Relaxed structures: Hf2SnS4Te2

Biaxial strain was applied to Hf2SnS4Te2 in the (0001) plane. Positive strain is tensile. Indices refer to the conventional cell of the ordered crystal (P3m1). The atoms and the rest of the lattice relaxed, so that the only stress is the imposed one.

Hf2SnS4Te2 (P3m1), relaxed in rev-vdW-DF2 (Quantum ESPRESSO):
{"group": "P3m1", "cell": {"a": 3.749, "c": 18.72}, "sites": [["Hf", "1a", 0, 0, 0.0205], ["Hf", "1a", 0, 0, 0.3231], ["S", "1b", "1/3", "2/3", 0.0909], ["S", "1b", "1/3", "2/3", 0.398], ["S", "1b", "1/3", "2/3", 0.754], ["S", "1c", "2/3", "1/3", 0.2486], ["Sn", "1a", 0, 0, 0.6754], ["Te", "1c", "2/3", "1/3", 0.5711], ["Te", "1c", "2/3", "1/3", 0.9185]]}

Hf2SnS4Te2 (P3m1), -0.8% biaxial strain in the (0001) plane, relaxed in r2SCAN+D3(BJ) (VASP):
{"group": "P3m1", "cell": {"a": 3.718, "c": 18.826}, "sites": [["Hf", "1a", 0, 0, 0.0205], ["Hf", "1a", 0, 0, 0.324], ["S", "1b", "1/3", "2/3", 0.0904], ["S", "1b", "1/3", "2/3", 0.3982], ["S", "1b", "1/3", "2/3", 0.7512], ["S", "1c", "2/3", "1/3", 0.2503], ["Sn", "1a", 0, 0, 0.674], ["Te", "1c", "2/3", "1/3", 0.572], ["Te", "1c", "2/3", "1/3", 0.9194]]}

Hf2SnS4Te2 (P3m1), -0.8% biaxial strain in the (0001) plane, relaxed in rev-vdW-DF2 (Quantum ESPRESSO):
{"group": "P3m1", "cell": {"a": 3.72, "c": 18.823}, "sites": [["Hf", "1a", 0, 0, 0.0208], ["Hf", "1a", 0, 0, 0.323], ["S", "1b", "1/3", "2/3", 0.0916], ["S", "1b", "1/3", "2/3", 0.3983], ["S", "1b", "1/3", "2/3", 0.7541], ["S", "1c", "2/3", "1/3", 0.2481], ["Sn", "1a", 0, 0, 0.6755], ["Te", "1c", "2/3", "1/3", 0.5702], ["Te", "1c", "2/3", "1/3", 0.9186]]}

Hf2SnS4Te2 (P3m1), -1.6% biaxial strain in the (0001) plane, relaxed in r2SCAN+D3(BJ) (VASP):
{"group": "P3m1", "cell": {"a": 3.688, "c": 18.898}, "sites": [["Hf", "1a", 0, 0, 0.0206], ["Hf", "1a", 0, 0, 0.3241], ["S", "1b", "1/3", "2/3", 0.0911], ["S", "1b", "1/3", "2/3", 0.3987], ["S", "1b", "1/3", "2/3", 0.7511], ["S", "1c", "2/3", "1/3", 0.2499], ["Sn", "1a", 0, 0, 0.6737], ["Te", "1c", "2/3", "1/3", 0.5715], ["Te", "1c", "2/3", "1/3", 0.9193]]}

Hf2SnS4Te2 (P3m1), -1.6% biaxial strain in the (0001) plane, relaxed in rev-vdW-DF2 (Quantum ESPRESSO):
{"group": "P3m1", "cell": {"a": 3.69, "c": 18.952}, "sites": [["Hf", "1a", 0, 0, 0.0211], ["Hf", "1a", 0, 0, 0.3227], ["S", "1b", "1/3", "2/3", 0.0923], ["S", "1b", "1/3", "2/3", 0.3982], ["S", "1b", "1/3", "2/3", 0.7545], ["S", "1c", "2/3", "1/3", 0.2476], ["Sn", "1a", 0, 0, 0.676], ["Te", "1c", "2/3", "1/3", 0.5688], ["Te", "1c", "2/3", "1/3", 0.9188]]}

Hf2SnS4Te2 (P3m1), -2.4% biaxial strain in the (0001) plane, relaxed in r2SCAN+D3(BJ) (VASP):
{"group": "P3m1", "cell": {"a": 3.658, "c": 18.97}, "sites": [["Hf", "1a", 0, 0, 0.0208], ["Hf", "1a", 0, 0, 0.3242], ["S", "1b", "1/3", "2/3", 0.0917], ["S", "1b", "1/3", "2/3", 0.3993], ["S", "1b", "1/3", "2/3", 0.751], ["S", "1c", "2/3", "1/3", 0.2496], ["Sn", "1a", 0, 0, 0.6734], ["Te", "1c", "2/3", "1/3", 0.5709], ["Te", "1c", "2/3", "1/3", 0.9191]]}

Hf2SnS4Te2 (P3m1), -2.4% biaxial strain in the (0001) plane, relaxed in rev-vdW-DF2 (Quantum ESPRESSO):
{"group": "P3m1", "cell": {"a": 3.66, "c": 19.066}, "sites": [["Hf", "1a", 0, 0, 0.0215], ["Hf", "1a", 0, 0, 0.3223], ["S", "1b", "1/3", "2/3", 0.0931], ["S", "1b", "1/3", "2/3", 0.3981], ["S", "1b", "1/3", "2/3", 0.756], ["S", "1c", "2/3", "1/3", 0.2469], ["Sn", "1a", 0, 0, 0.677], ["Te", "1c", "2/3", "1/3", 0.5663], ["Te", "1c", "2/3", "1/3", 0.9187]]}

Hf2SnS4Te2 (P3m1), -2.4% biaxial strain in the (0001) plane, other dimensions held, relaxed in r2SCAN+D3(BJ) (VASP):
{"group": "P3m1", "cell": {"a": 3.658, "c": 18.746}, "sites": [["Hf", "1a", 0, 0, 0.0207], ["Hf", "1a", 0, 0, 0.3242], ["S", "1b", "1/3", "2/3", 0.0924], ["S", "1b", "1/3", "2/3", 0.4002], ["S", "1b", "1/3", "2/3", 0.752], ["S", "1c", "2/3", "1/3", 0.2489], ["Sn", "1a", 0, 0, 0.6735], ["Te", "1c", "2/3", "1/3", 0.5701], ["Te", "1c", "2/3", "1/3", 0.918]]}

Hf2SnS4Te2 (P3m1), -2.4% biaxial strain in the (0001) plane, other dimensions held, relaxed in rev-vdW-DF2 (Quantum ESPRESSO):
{"group": "P3m1", "cell": {"a": 3.66, "c": 18.722}, "sites": [["Hf", "1a", 0, 0, 0.0213], ["Hf", "1a", 0, 0, 0.3224], ["S", "1b", "1/3", "2/3", 0.0941], ["S", "1b", "1/3", "2/3", 0.3995], ["S", "1b", "1/3", "2/3", 0.7571], ["S", "1c", "2/3", "1/3", 0.2458], ["Sn", "1a", 0, 0, 0.6769], ["Te", "1c", "2/3", "1/3", 0.5659], ["Te", "1c", "2/3", "1/3", 0.917]]}
